Relaxed structures: Na2NBr

In Na2NBr, one N atom in 8 was replaced by C or O. All runs used one cell of 32 atoms, in which the atoms and the lattice relaxed.

C substituting for N in Na2NBr (P-6m2), 1 in 8, relaxed in r2SCAN (VASP):
{"group": "P3m1", "cell": {"a": 7.987, "c": 11.967}, "sites": [["Br", "1a", 0, 0, 0.1552], ["Br", "1a", 0, 0, 0.8484], ["Br", "3d", 0.0031, 0.5016, 0.8399], ["Br", "3d", 0.5002, 0.0003, 0.1556], ["C", "1b", "1/3", "2/3", 0.445], ["N", "1b", "1/3", "2/3", 0.546], ["N", "3d", 0.3269, 0.1634, 0.5559], ["N", "3d", 0.3305, 0.1652, 0.4481], ["Na", "1a", 0, 0, 0.4952], ["Na", "1b", "1/3", "2/3", 0], ["Na", "1c", "2/3", "1/3", 0.3067], ["Na", "1c", "2/3", "1/3", 0.6983], ["Na", "3d", 0.1579, 0.3158, 0.6927], ["Na", "3d", 0.1629, 0.3258, 0.3047], ["Na", "3d", 0.3359, 0.1679, 0.9999], ["Na", "3d", 0.5076, 0.0151, 0.5048]]}

C substituting for N in Na2NBr (P-6m2), 1 in 8, relaxed in PBEsol (VASP):
{"group": "P3m1", "cell": {"a": 8.007, "c": 12.035}, "sites": [["Br", "1a", 0, 0, 0.1551], ["Br", "1a", 0, 0, 0.8506], ["Br", "3d", 0.0032, 0.5016, 0.8414], ["Br", "3d", 0.5002, 0.0004, 0.1542], ["C", "1b", "1/3", "2/3", 0.4434], ["N", "1b", "1/3", "2/3", 0.5446], ["N", "3d", 0.3274, 0.1637, 0.5558], ["N", "3d", 0.3309, 0.1655, 0.4494], ["Na", "1a", 0, 0, 0.4942], ["Na", "1b", "1/3", "2/3", 0.999], ["Na", "1c", "2/3", "1/3", 0.3045], ["Na", "1c", "2/3", "1/3", 0.7], ["Na", "3d", 0.1576, 0.3153, 0.6945], ["Na", "3d", 0.1648, 0.3297, 0.3032], ["Na", "3d", 0.3364, 0.1682, 0.0001], ["Na", "3d", 0.5061, 0.0122, 0.5043]]}

O substituting for N in Na2NBr (P-6m2), 1 in 8, relaxed in r2SCAN (VASP):
{"group": "P3m1", "cell": {"a": 7.939, "c": 11.878}, "sites": [["Br", "1a", 0, 0, 0.1618], ["Br", "1a", 0, 0, 0.8298], ["Br", "3d", 0.5009, 0.0018, 0.1591], ["Br", "3d", 0.5021, 0.0042, 0.8476], ["N", "1b", "1/3", "2/3", 0.5697], ["N", "3d", 0.3442, 0.1721, 0.4451], ["N", "3d", 0.3505, 0.1752, 0.55], ["Na", "1a", 0, 0, 0.511], ["Na", "1b", "1/3", "2/3", 0.0008], ["Na", "1c", "2/3", "1/3", 0.311], ["Na", "1c", "2/3", "1/3", 0.6874], ["Na", "3d", 0.0288, 0.5144, 0.4963], ["Na", "3d", 0.1751, 0.3502, 0.308], ["Na", "3d", 0.1835, 0.3671, 0.6931], ["Na", "3d", 0.3278, 0.1639, 0], ["O", "1b", "1/3", "2/3", 0.4305]]}

O substituting for N in Na2NBr (P-6m2), 1 in 8, relaxed in PBEsol (VASP):
{"group": "P3m1", "cell": {"a": 7.957, "c": 11.928}, "sites": [["Br", "1a", 0, 0, 0.1575], ["Br", "1a", 0, 0, 0.8289], ["Br", "3d", 0.5005, 0.0009, 0.1584], ["Br", "3d", 0.5021, 0.0042, 0.8487], ["N", "1b", "1/3", "2/3", 0.5687], ["N", "3d", 0.3417, 0.1708, 0.444], ["N", "3d", 0.3473, 0.1736, 0.5486], ["Na", "1a", 0, 0, 0.5139], ["Na", "1b", "1/3", "2/3", 0.0026], ["Na", "1c", "2/3", "1/3", 0.3087], ["Na", "1c", "2/3", "1/3", 0.6892], ["Na", "3d", 0.0252, 0.5126, 0.4981], ["Na", "3d", 0.1718, 0.3435, 0.3072], ["Na", "3d", 0.1838, 0.3677, 0.694], ["Na", "3d", 0.3277, 0.1639, 0.9989], ["O", "1b", "1/3", "2/3", 0.4367]]}
